Relaxed structures: HfPtSSe3

Sheets with different numbers of (100) layers were taken from layered HfPtSSe3, stacked as in the bulk. Indices refer to the conventional cell of the ordered crystal (Cm). Each sheet stands free in vacuum, and its atoms and in-plane lattice relaxed.

A sheet of HfPtSSe3 (Cm), 1 layer, relaxed in PBE+D3(BJ) (GPAW):
6
Lattice="6.0584 0 0 0 3.6742 0 0 0 16.2833" pbc="T T F"
S 5.055 1.837 6.481
Se 2.184 0 6.745
Hf 5.79 0 7.998
Pt 3.18 1.837 8.149
Se 1.059 1.837 9.52
Se 3.936 0 9.785

A sheet of HfPtSSe3 (Cm), 2 layers, relaxed in PBE+D3(BJ) (GPAW):
12
Lattice="6.0509 0 0 0 3.6782 0 0 0 22.1548" pbc="T T F"
S 5.048 1.839 6.475
Se 2.166 0 6.726
Hf 5.774 0 7.994
Pt 3.171 1.839 8.13
Se 1.061 1.839 9.506
Se 3.909 0 9.769
S 0.115 0 12.373
Se 3.309 1.839 12.626
Hf 0.849 1.839 13.883
Pt 4.298 0 14.033
Se 2.173 0 15.399
Se 5.053 1.839 15.67

A sheet of HfPtSSe3 (Cm), 4 layers, relaxed in PBE+D3(BJ) (GPAW):
24
Lattice="6.0454 0 0 0 3.6795 0 0 0 33.8979" pbc="T T F"
S 5.018 1.84 6.433
Se 2.139 0 6.686
Hf 5.741 0 7.954
Pt 3.141 1.84 8.09
Se 1.032 1.84 9.466
Se 3.877 0 9.729
S 0.102 0 12.349
Se 3.279 1.84 12.59
Hf 0.827 1.84 13.862
Pt 4.278 0 13.997
Se 2.164 0 15.368
Se 5.015 1.84 15.639
S 1.24 1.84 18.255
Se 4.418 0 18.496
Hf 1.966 0 19.767
Pt 5.415 1.84 19.903
Se 3.302 1.84 21.275
Se 0.108 0 21.544
S 2.36 0 24.155
Se 5.551 1.84 24.409
Hf 3.092 1.84 25.665
Pt 0.493 0 25.816
Se 4.414 0 27.183
Se 1.246 1.84 27.453
